Relaxed structures: NbNi14Zn

One point defect at a time was put into NbNi14Zn: Ni vacancy (site 2 of 5); Zn-on-Ni antisite (site 3 of 5); H interstitial. The perfect cell has 32 atoms. Its lattice was held, and the atoms relaxed.

NbNi14Zn (P4/mmm), spin-polarized, relaxed in r2SCAN:
{"group": "P4/mmm", "cell": {"a": 4.999, "c": 7.071}, "sites": [["Nb", "1a", 0, 0, 0], ["Ni", "1b", 0, 0, 0.5], ["Ni", "1d", 0.5, 0.5, 0.5], ["Ni", "2e", 0, 0.5, 0.5], ["Ni", "2f", 0, 0.5, 0], ["Ni", "8r", 0.2516, 0.2516, 0.2583], ["Zn", "1c", 0.5, 0.5, 0]]}

NbNi14Zn (P4/mmm), spin-polarized, relaxed in PBEsol:
{"group": "P4/mmm", "cell": {"a": 4.981, "c": 7.035}, "sites": [["Nb", "1a", 0, 0, 0], ["Ni", "1b", 0, 0, 0.5], ["Ni", "1d", 0.5, 0.5, 0.5], ["Ni", "2e", 0, 0.5, 0.5], ["Ni", "2f", 0, 0.5, 0], ["Ni", "8r", 0.2515, 0.2515, 0.2575], ["Zn", "1c", 0.5, 0.5, 0]]}

A neutral Ni vacancy (site 2 of 5) in NbNi14Zn (P4/mmm), 32-atom cell, spin-polarized, relaxed in r2SCAN:
{"group": "I4/mmm", "cell": {"a": 7.069, "c": 14.141}, "sites": [["Nb", "4d", 0, 0.5, 0.25], ["Ni", "2a", 0, 0, 0], ["Ni", "4c", 0, 0.5, 0], ["Ni", "8f", 0.25, 0.25, 0.25], ["Ni", "8h", 0.248, 0.248, 0], ["Ni", "16n", 0, 0.2455, 0.3823], ["Ni", "16n", 0, 0.2487, 0.1215], ["Zn", "4e", 0, 0, 0.2515]]}

A neutral Ni vacancy (site 2 of 5) in NbNi14Zn (P4/mmm), 32-atom cell, spin-polarized, relaxed in PBEsol:
{"group": "I4/mmm", "cell": {"a": 7.044, "c": 14.069}, "sites": [["Nb", "4d", 0, 0.5, 0.25], ["Ni", "2a", 0, 0, 0], ["Ni", "4c", 0, 0.5, 0], ["Ni", "8f", 0.25, 0.25, 0.25], ["Ni", "8h", 0.2467, 0.2467, 0], ["Ni", "16n", 0, 0.2457, 0.3824], ["Ni", "16n", 0, 0.2487, 0.122], ["Zn", "4e", 0, 0, 0.2518]]}

A neutral Zn-on-Ni antisite (site 3 of 5) in NbNi14Zn (P4/mmm), 32-atom cell, spin-polarized, relaxed in r2SCAN:
{"group": "Fmmm", "cell": {"a": 9.997, "b": 9.997, "c": 14.141}, "sites": [["Nb", "8d", 0.25, 0, 0.25], ["Ni", "4b", 0, 0, 0.5], ["Ni", "8e", 0.25, 0.25, 0], ["Ni", "8f", 0.25, 0.25, 0.25], ["Ni", "8g", 0.247, 0, 0.5], ["Ni", "8h", 0, 0.2461, 0.5], ["Ni", "8i", 0, 0, 0.249], ["Ni", "32p", 0.1244, 0.1258, 0.3783], ["Ni", "32p", 0.1262, 0.1277, 0.1216], ["Zn", "4a", 0, 0, 0], ["Zn", "8c", 0, 0.25, 0.25]]}

A neutral Zn-on-Ni antisite (site 3 of 5) in NbNi14Zn (P4/mmm), 32-atom cell, spin-polarized, relaxed in PBEsol:
{"group": "Fmmm", "cell": {"a": 9.961, "b": 9.961, "c": 14.069}, "sites": [["Nb", "8d", 0.25, 0, 0.25], ["Ni", "4b", 0, 0, 0.5], ["Ni", "8e", 0.25, 0.25, 0], ["Ni", "8f", 0.25, 0.25, 0.25], ["Ni", "8g", 0.2475, 0, 0.5], ["Ni", "8h", 0, 0.2467, 0.5], ["Ni", "8i", 0, 0, 0.2489], ["Ni", "32p", 0.124, 0.1253, 0.3782], ["Ni", "32p", 0.1258, 0.1276, 0.1219], ["Zn", "4a", 0, 0, 0], ["Zn", "8c", 0, 0.25, 0.25]]}

A neutral H interstitial in NbNi14Zn (P4/mmm), 32-atom cell, spin-polarized, relaxed in r2SCAN:
{"group": "Fmm2", "cell": {"a": 9.997, "b": 9.997, "c": 14.141}, "sites": [["H", "4a", 0, 0, 0.132], ["Nb", "8c", 0, 0.2483, 0.7548], ["Ni", "4a", 0, 0, 0.0016], ["Ni", "4a", 0, 0, 0.2558], ["Ni", "4a", 0, 0, 0.5034], ["Ni", "4a", 0, 0, 0.7539], ["Ni", "8b", 0.25, 0.25, 0.0033], ["Ni", "8b", 0.25, 0.25, 0.254], ["Ni", "8c", 0, 0.2486, 0.5029], ["Ni", "8d", 0.2489, 0, 0.5035], ["Ni", "16e", 0.125, 0.1242, 0.6245], ["Ni", "16e", 0.1259, 0.1242, 0.8831], ["Ni", "16e", 0.1264, 0.124, 0.3823], ["Ni", "16e", 0.1281, 0.1266, 0.1248], ["Zn", "8d", 0.2491, 0, 0.7537]]}

A neutral H interstitial in NbNi14Zn (P4/mmm), 32-atom cell, spin-polarized, relaxed in PBEsol:
{"group": "Fmm2", "cell": {"a": 9.961, "b": 9.961, "c": 14.069}, "sites": [["H", "4a", 0, 0, 0.1298], ["Nb", "8c", 0, 0.2484, 0.7547], ["Ni", "4a", 0, 0, 0.0019], ["Ni", "4a", 0, 0, 0.256], ["Ni", "4a", 0, 0, 0.5034], ["Ni", "4a", 0, 0, 0.7541], ["Ni", "8b", 0.25, 0.25, 0.0033], ["Ni", "8b", 0.25, 0.25, 0.2541], ["Ni", "8c", 0, 0.2487, 0.503], ["Ni", "8d", 0.2489, 0, 0.5035], ["Ni", "16e", 0.125, 0.124, 0.6251], ["Ni", "16e", 0.1259, 0.1242, 0.3822], ["Ni", "16e", 0.1261, 0.1244, 0.8827], ["Ni", "16e", 0.1281, 0.1269, 0.1251], ["Zn", "8d", 0.2493, 0, 0.7538]]}
